Computed properties of As3N5 (Imm2)

This crystal was modelled from P3N5 (Imm2) by replacing P by As.

How was it computed?
VASP relaxed the cell in PBEsol, with PBE PAW potentials (N, As), a 520 eV cutoff, Gaussian smearing of 0.02 eV. That geometry also served for the hybrid HSE06@PBE (GPAW) and GLLB-SC (GPAW). A copy was also relaxed with the machine-learned potential SevenNet-0.

Computing times, on virtual CPUs of a shared Intel Xeon server
Method | k-points | One run
PBEsol (VASP) | 9×9×9 | not given
GLLB-SC (GPAW) | 9×9×9 | 10 min on 2 CPUs
HSE06@PBE (GPAW) | 5×5×5 | 13 min on 4 CPUs
SevenNet-0 | n/a | under 1 s on 1 CPU
One run is the wall time to compute the 8-atom cell from scratch, at fixed geometry with those k-points, plus any analysis of its bands, orbitals and charges, which differs between methods.

Where are the atoms?
Orthorhombic, Imm2 (No. 44), with a = 2.854 Å, b = 13.701 Å, c = 4.649 Å
N 4d (0, 0.2150, 0.693), 4d (0, 0.1057, 0.093), 2b (0, 1/2, 0.053)
As 4d (0, 0.3199, 0.440), 2a (0, 0, 0.330)

What does the calculation predict?
Band gap (eV): PBEsol gives 1.05, HSE06@PBE gives 2.27, GLLB-SC gives 2.17
Formation energy (eV/atom): PBEsol gives 0.578, SevenNet-0 gives 0.620
Volume per atom (Å³): PBEsol gives 11.36, SevenNet-0 gives 12.02
Mean static permittivity: PBEsol gives 14.5
Bulk modulus (GPa): PBEsol gives 91, SevenNet-0 gives 69
Harmonic-mean electron mass (m_e): PBEsol gives 0.233, GLLB-SC gives 0.250
Harmonic-mean hole mass (m_e): PBEsol gives 1.41, GLLB-SC gives 1.60
Long-wavelength refractive index: PBEsol gives 2.66
Shear modulus (GPa): PBEsol gives 61, SevenNet-0 gives 54

In PBEsol the gap is indirect; the valence edge is mainly N p; the conduction edge is mainly As s, N s and N p.

What is known of its stability?
At 0 K, PBEsol finds no imaginary vibration at the zone centre. In PBEsol it is unstable against its elements.